Relaxed structures: Sn4GeSSe9

One point defect at a time was put into Sn4GeSSe9: S interstitial; Se interstitial. The perfect cell has 30 atoms. Its lattice was held, and the atoms relaxed.

Sn4GeSSe9 (P1), relaxed in rVV10:
30
Lattice="0 7.7606 0 2.3491 0 -8.7123 -11.6736 -1.9401 0.4488" pbc="T T T"
Se -7.486 0.001 -7.588
Se -7.486 3.881 -7.588
Se -2.282 -0.001 -7.539
Se -2.282 3.879 -7.539
Sn -0.462 1.94 -6.793
Sn -0.462 5.82 -6.793
Se 1.389 0 -6.103
Se 1.389 3.881 -6.103
Se -5.099 1.94 -5.676
Se -5.099 5.82 -5.676
Sn -3.25 0 -4.96
Sn -3.25 3.88 -4.96
S -1.523 1.941 -4.353
S -1.523 5.821 -4.353
Se -7.734 -0.001 -3.984
Se -7.734 3.879 -3.984
Ge -6.045 1.941 -3.22
Ge -6.045 5.821 -3.22
Se -4.34 0.001 -2.447
Se -4.34 3.881 -2.447
Se -10.703 1.939 -2.193
Se -10.703 5.82 -2.193
Sn -8.857 0 -1.474
Sn -8.857 3.88 -1.474
Se -7.009 1.941 -0.752
Se -7.009 5.821 -0.752
Se -1.864 1.939 -0.72
Se -1.864 5.819 -0.72
Sn -0.008 0 -0.042
Sn -0.008 3.88 -0.042

A neutral S interstitial in Sn4GeSSe9 (P1), 30-atom cell, spin-polarized, relaxed in rVV10:
31
Lattice="0 7.7606 0 2.3491 0 -8.7123 -11.6736 -1.9401 0.4488" pbc="T T T"
Sn -9.322 -1.935 -8.233
Sn -9.258 1.889 -8.21
Se -2.24 3.839 -7.691
Se -2.241 -0.055 -7.546
Se -7.458 -0.046 -7.438
Se -7.501 3.917 -7.449
Sn -0.392 5.747 -6.908
Sn -0.461 1.925 -6.797
Se 1.435 3.805 -6.073
Se 1.339 -0.035 -6.042
Se -5.324 2.046 -5.832
Se -5.135 5.907 -5.734
Sn -3.51 0.231 -5.155
Sn -3.439 3.88 -5.174
S -1.671 2.112 -4.456
S -1.204 5.214 -4.391
Se -7.801 0.037 -3.886
Se -7.808 3.922 -3.881
S -1.695 7.005 -3.636
Ge -6.168 2.041 -3.152
Ge -6.054 5.909 -3.151
Se -4.346 3.951 -2.558
Se -4.458 0.241 -2.484
Se -10.56 5.865 -2.077
Se -10.572 1.914 -2.043
Sn -8.732 0.022 -1.288
Sn -8.785 3.918 -1.296
Se -1.806 1.932 -0.712
Se -1.786 5.764 -0.718
Se -6.927 2.002 -0.636
Se -6.892 5.84 -0.636

A neutral Se interstitial in Sn4GeSSe9 (P1), 30-atom cell, relaxed in rVV10:
31
Lattice="0 7.7606 0 2.3491 0 -8.7123 -11.6736 -1.9401 0.4488" pbc="T T T"
Sn 2.238 3.905 -8.688
Sn 2.243 7.687 -8.683
Se -2.324 -0.01 -7.58
Se -2.296 3.84 -7.588
Se -7.531 3.862 -7.501
Se -7.621 -0.024 -7.341
Sn -0.498 1.911 -6.82
Sn -0.549 5.803 -6.807
Se 1.313 -0.049 -6.065
Se 1.314 3.883 -6.071
Se -5.127 1.943 -5.737
Se -5.134 5.78 -5.742
Sn -3.307 -0.011 -4.989
Sn -3.278 3.852 -5.002
S -1.549 1.916 -4.394
S -1.611 5.805 -4.401
Se -7.592 -0.007 -4.162
Se -7.767 3.856 -3.937
Ge -5.96 5.765 -3.257
Ge -5.956 1.956 -3.249
Se -9.861 -0.019 -2.854
Se 0.706 4.174 -2.641
Se 0.7 7.417 -2.624
Se -4.262 -0.005 -2.44
Se -4.241 3.849 -2.441
Sn -8.821 3.859 -1.401
Se -1.86 1.91 -0.744
Se -1.964 5.801 -0.722
Sn -8.35 -0.028 -0.629
Se -6.862 2.041 -0.584
Se -6.846 5.669 -0.588
